Crystal record: Eu2Zn15Ge2 (R-3m)

The starting structure is that of Nd2Zn15Ge2 (R-3m), with Nd replaced by Eu.

Method
VASP relaxed the atoms and the lattice in PBE+U, with PBE PAW potentials (Zn, Ge_d, Eu), a 520 eV cutoff, Gaussian smearing of 0.1 eV, U = 6 eV on Eu f and 4×4×4 k-points along the computed cell's own vectors. The spins are collinear and spin–orbit coupling is left out, so no moment has an orbital part. An atom's moment is the part within a sphere round it, so the atoms' moments needn't add up to the cell's. In a test, a search of spin orders like the one below ended with antiparallel spins for three in four known antiferromagnets, and with parallel ones for seven in eight ferromagnets.

Computing times, on virtual CPUs of a shared Intel Xeon server
Method | k-points | Work | Runs | Total CPU time
PBE+U (VASP) | 4×4×4 | 1 cell of 19 atoms, relaxed | 6 | 8 h
A total includes any relaxation, mostly from another method's geometry, and further runs for band edges, spin states, other properties or references, whose cells and meshes can differ.

The PBE+U formation energy is against the pure elements, each relaxed by the same method, and has no fitted corrections. In a test on known compounds, such values lay typically 0.05 eV per atom from measured enthalpies, and over 0.18 in one case of ten. It doesn't show whether the crystal is stable against other compounds.

Structure
The crystal is trigonal (R-3m). Its 19-atom cell in fractional coordinates:
a, b, c = 6.937, 6.937, 6.937 Å; α, β, γ = 84.75°, 84.75°, 84.75°
Zn 0 0.5 0
Zn 0.5 0 0
Zn 0 0 0.5
Zn 0.3108 0 0.6892
Zn 0 0.6892 0.3108
Zn 0.6892 0.3108 0
Zn 0.6892 0 0.3108
Zn 0 0.3108 0.6892
Zn 0.3108 0.6892 0
Zn 0.6522 0.6522 0.1692
Zn 0.6522 0.1692 0.6522
Zn 0.1692 0.6522 0.6522
Zn 0.8308 0.3478 0.3478
Zn 0.3478 0.3478 0.8308
Zn 0.3478 0.8308 0.3478
Ge 0.0988 0.0988 0.0988
Ge 0.9012 0.9012 0.9012
Eu 0.3335 0.3335 0.3335
Eu 0.6665 0.6665 0.6665

Spin moments in μB, in the same order of atoms:
PBE+U: 0.00 0.00 0.00 0.00 0.00 0.00 0.00 0.00 0.00 0.00 0.00 0.00 0.00 0.00 0.00 0.00 0.00 6.71 −6.71

Results
Property | Method and value
Net spin moment of the 19-atom cell | PBE+U gives 0.00 μB
Formation energy | PBE+U gives −0.167 eV/atom
Volume | PBE+U gives 17.36 Å³ per atom

In PBE+U the state given has antiparallel spins that cancel, and no gap or one of under 0.1 eV. Its spins started with sizes of 7 μB on Eu. The crystal was first relaxed from a start with parallel spins, and one other pattern of signs was then tried at that geometry. That lay 3 meV per atom of Eu below the first state, so it was relaxed in its turn and is the one given. The first had parallel spins, with a net moment of 14.20 μB for this cell. So small a difference leaves the true order open. The relaxation kept the symmetry of the atoms and their starting spins. Any distortions of under 0.02 Å were then averaged out.